Relaxed structures: MnRuRhGe

In MnRuRhGe, a fraction x of the Ge atoms was replaced by Si. Every composition used one cell of 16 atoms with 4 of these sites, and the atoms and the lattice relaxed.

Mn2Ru2Rh2SiGe (P-4m2), spin-polarized, relaxed in PBEsol (Quantum ESPRESSO):
{"group": "P-4m2", "cell": {"a": 4.181, "c": 5.931}, "sites": [["Ge", "1b", 0.5, 0.5, 0], ["Mn", "1a", 0, 0, 0], ["Mn", "1c", 0.5, 0.5, 0.5], ["Rh", "2g", 0, 0.5, 0.2548], ["Ru", "2g", 0, 0.5, 0.7436], ["Si", "1d", 0, 0, 0.5]]}

MnRuRhSi (F-43m), spin-polarized, relaxed in PBEsol (Quantum ESPRESSO):
{"group": "F-43m", "cell": {"a": 5.878}, "sites": [["Mn", "4a", 0, 0, 0], ["Rh", "4d", 0.25, 0.25, 0.75], ["Ru", "4c", 0.25, 0.25, 0.25], ["Si", "4b", 0, 0, 0.5]]}
